Orthorhombic CaIn2SnBi2 from first principles

The starting structure is a calculated one from the Alexandria database (agm004739396).

The geometry is from PBEsol (420 eV cutoff) under symmetry constraints. Single-point runs followed with the hybrid HSE06. Values from the machine-learned potential PET-MAD-S 1.6 and r2SCAN follow a separate relaxation.

Computing times, on virtual CPUs of a shared Intel Xeon server
Method | k-points | One run
PBEsol | 8×3×5 | 2.4 min on 1 CPU
r2SCAN | 8×3×5 | 98 s on 2 CPUs
HSE06 | 8×3×5 | 2.9 min on 8 CPUs
HISS | 8×3×5 | 2.8 min on 8 CPUs
PET-MAD-S 1.6 | n/a | under 1 s on 1 CPU
One run is the wall time to compute the 12-atom cell from scratch, at fixed geometry with those k-points, plus any analysis of its bands, orbitals and charges, which differs between methods.

PBEsol: This metal's shear constants change too much with the k-mesh or smearing to give. HSE06 tends to make a metal's bands too wide and its moments too large, so a GGA is often nearer to measurement. The density of states is a broadened average over interpolated bands, and can be 20% or more from the value at the Fermi level itself.

The crystal is orthorhombic (Pmc21). Its primitive cell in POSCAR format:
CaIn2SnBi2
1.0
4.6753 0 0
0 10.7384 0
0 0 7.0432
Ca In Sn Bi
2 4 2 4
Direct
0 0.0403 0.9991
0 0.9597 0.4991
0 0.3576 0.7764
0 0.6424 0.2764
0.5 0.4664 0.5119
0.5 0.5336 0.0119
0.5 0.149 0.2842
0.5 0.851 0.7842
0 0.3357 0.2215
0 0.6643 0.7215
0.5 0.1539 0.7134
0.5 0.8461 0.2134

Property | PBEsol | HSE06 | PET-MAD-S 1.6 | r2SCAN
Formation energy (eV/atom) | −0.236 | n/a | −0.225 | −0.233
Volume per atom (Å³) | 29.47 | n/a | 30.49 | 30.78
Bulk modulus (GPa) | 37 | n/a | 33 | 34
Density of states within 0.4 eV of E_F (states/eV per atom) | 0.43 | 0.35 | n/a | 0.41
Highest phonon at Γ (cm⁻¹) | 195 | n/a | 193 | 185

It has no band gap in PBEsol. It has none in HSE06 or HISS either.

At 0 K, PBEsol finds no imaginary vibration at the zone centre.